Relaxed structures: AlN

In AlN, one Al atom in 18 was replaced by Sc, In or Er. All runs used one cell of 36 atoms, in which the atoms and the lattice relaxed.

Sc substituting for Al in AlN (P63mc), 1 in 18, relaxed in PBEsol (VASP):
{"group": "R3m", "cell": {"a": 9.413, "c": 14.988}, "sites": [["Al", "3a", 0, 0, 0.2787], ["Al", "3a", 0, 0, 0.9431], ["Al", "9b", 0.1067, 0.5533, 0.1091], ["Al", "9b", 0.1098, 0.5549, 0.4457], ["Al", "9b", 0.1108, 0.2216, 0.1109], ["Al", "18c", 0.0011, 0.3366, 0.6107], ["N", "3a", 0, 0, 0.0716], ["N", "3a", 0, 0, 0.4079], ["N", "3a", 0, 0, 0.7451], ["N", "9b", 0.0937, 0.5469, 0.2348], ["N", "9b", 0.1104, 0.5552, 0.5723], ["N", "9b", 0.111, 0.2221, 0.2391], ["N", "18c", 0.0015, 0.3341, 0.7378], ["Sc", "3a", 0, 0, 0.6067]]}

In substituting for Al in AlN (P63mc), 1 in 18, relaxed in PBEsol (VASP):
{"group": "R3m", "cell": {"a": 9.406, "c": 15.09}, "sites": [["Al", "3a", 0, 0, 0.2769], ["Al", "3a", 0, 0, 0.6107], ["Al", "9b", 0.1075, 0.5538, 0.4417], ["Al", "9b", 0.1083, 0.5542, 0.7808], ["Al", "9b", 0.111, 0.2221, 0.4437], ["Al", "18c", 0.0007, 0.3363, 0.9442], ["In", "3a", 0, 0, 0.9446], ["N", "3a", 0, 0, 0.0851], ["N", "3a", 0, 0, 0.4047], ["N", "3a", 0, 0, 0.7385], ["N", "9b", 0.0899, 0.5449, 0.5664], ["N", "9b", 0.1098, 0.5549, 0.9064], ["N", "9b", 0.1107, 0.5553, 0.2381], ["N", "18c", 0.0016, 0.3336, 0.0705]]}
